Orthorhombic GaAlB2As4 from first principles

GaAlB2As4 was modelled from GaAlB2As4 (Amm2; itself made from AlAs by substitution) by rearranging the B and Ga atoms into a pattern of space group Imm2.

How was it computed?
We optimised the atoms and lattice with plane-wave HSE06 in VASP, keeping the symmetry. For comparison we relaxed it with r2SCAN (VASP).

Computing times, on virtual CPUs of a shared Intel Xeon server
Method | k-points | One run
HSE06 (VASP) | 2×2×2 | 7.4 min on 8 CPUs
r2SCAN (VASP) | 5×5×5 | 4.4 min on 6 CPUs
r2SCAN+D4 (VASP) | 5×5×5 | 11 min on 2 CPUs
TASK (VASP) | 5×5×5 | 5.1 min on 2 CPUs
TPSSh (VASP) | 2×2×2 | 6.2 min on 4 CPUs
One run is the wall time to compute the 16-atom cell from scratch, at fixed geometry with those k-points, plus any analysis of its bands, orbitals and charges, which differs between methods. Semilocal runs correct the energies, forces and stresses of HSE06 (VASP) and TPSSh (VASP) for a coarse k-mesh, and a single run's time leaves them out.

The HSE06 k-mesh is coarse, which can put its gap about 0.05 eV off.

Where are the atoms?
The crystal is orthorhombic (Imm2). Its primitive cell in fractional coordinates:
a, b, c = 7.454, 7.429, 7.44 Å; α, β, γ = 119.95°, 59.94°, 90°
B 0.4952 0.7458 0.4916
B 0.0132 0.7458 0.4916
B 0.4956 0.7459 0.0088
B 0.4956 0.2628 0.0088
Ga 0.5028 0.249 0.4979
Ga 0.9993 0.249 0.4979
Al 0.9987 0.2486 0.0026
Al 0.9987 0.754 0.0026
As 0.6058 0.8547 0.2494
As 0.6058 0.3946 0.2494
As 0.6058 0.3942 0.7884
As 0.6248 0.8752 0.7503
As 0.1449 0.8551 0.7102
As 0.1241 0.3759 0.7519
As 0.1449 0.8547 0.2494
As 0.1449 0.3946 0.2494

What does the calculation predict?
Property | Method and value
Band gap (eV) | HSE06 gives 0.78, r2SCAN gives 0.32
Formation energy (eV/atom) | HSE06 gives −0.088, r2SCAN gives −0.083
Volume per atom (Å³) | HSE06 gives 18.20, r2SCAN gives 18.32

In HSE06 the valence edge is mainly As p; the conduction edge is mainly As s, B p and B s. PBEsol in the program VASP disagrees on the band gap, giving 0.00 eV. Local-orbital PBEsol+D3(BJ) in the program GPAW disagrees on the band gap, giving 0.06 eV.

What is known of its stability?
At 0 K, the machine-learned potential PET-OMat-S finds no imaginary vibration at the zone centre. In HSE06 another ordering, of space group Amm2, lies 35 meV/atom lower.